Ca2Co3P (R-3m)

This crystal was modelled from Ca2Rh3P (R-3m) by replacing Rh by Co.

How was it computed?
Structure relaxed by PBEsol in the program VASP. Also run on that structure: the hybrid HSE06 (VASP). Relaxed separately: the machine-learned potential PET-OMat-S.

Computing times, on virtual CPUs of a shared Intel Xeon server
Method | k-points | One run
PBEsol (VASP) | 9×9×9 | not given
r2SCAN (Quantum ESPRESSO) | 9×9×9 | 7.7 min on 16 CPUs
HSE06 (VASP) | 8×8×8 | not given
PET-OMat-S | n/a | under 1 s on 1 CPU
PBEsol+DMFT (w2dynamics) | 10×10×10 | not given
One run is the wall time to compute the 6-atom cell from scratch, at fixed geometry with those k-points, plus any analysis of its bands, orbitals and charges, which differs between methods. HSE06 (VASP) takes its exact exchange from every second k-point along each axis. DMFT's k-points and times are for primitive cells, which can have fewer atoms, and one run covers its bands and all the iterations of its loop.

The formation energy's elemental references include orthorhombic P. HSE06 tends to make a metal's bands too wide and its moments too large, so a GGA is often nearer to measurement. The density of states is a broadened average over interpolated bands, and can be 20% or more from the value at the Fermi level itself. Bulk Ca2Co3P was computed with parallel spins. At its relaxed geometry under PBEsol, the lower of two antiparallel starts ends within 15 meV per magnetic atom, so the true order is left open.

What does the calculation predict?
Formation energy (eV/atom): PBEsol gives −0.237, PET-OMat-S gives −0.203
Spin moment per atom (μB): PBEsol gives 0.20, HSE06 gives 0.42
Volume per atom (Å³): PBEsol gives 14.20, PET-OMat-S gives 14.86
Bulk modulus (GPa): PET-OMat-S gives 95
Density of states at E_F (states/eV per atom): PBEsol gives 0.99, HSE06 gives 0.27

It has no band gap in PBEsol, and the states at the Fermi level are mainly Co d. It has none in HSE06 either. MS0 in the program VASP has no result, as it relaxes the crystal to another structure. Dynamical mean-field theory (PBEsol+DMFT in w2dynamics; U = 7.3 eV and J = 0.88 eV on Co d; a static U of 2 eV on P p) describes the paramagnet at 600 K. Such results depend on U and J, and some true Mott insulators stay metals. The paramagnet is a Fermi liquid. It has a mass enhancement of 1.7 and no large unscreened d moment.

What is known of its stability?
At 0 K, PET-OMat-S finds it unstable, with imaginary vibration at the zone centre (down to 107i cm⁻¹).

Where are the atoms?
data_Ca2Co3P
_symmetry_space_group_name_H-M 'R-3m'
_symmetry_Int_Tables_number 166
_cell_length_a 5.09
_cell_length_b 5.09
_cell_length_c 11.395
_cell_angle_alpha 90
_cell_angle_beta 90
_cell_angle_gamma 120
loop_
_atom_site_label
_atom_site_fract_x
_atom_site_fract_y
_atom_site_fract_z
P1 0 0 0
Ca1 0 0 0.3744
Co1 0 0.5 0.5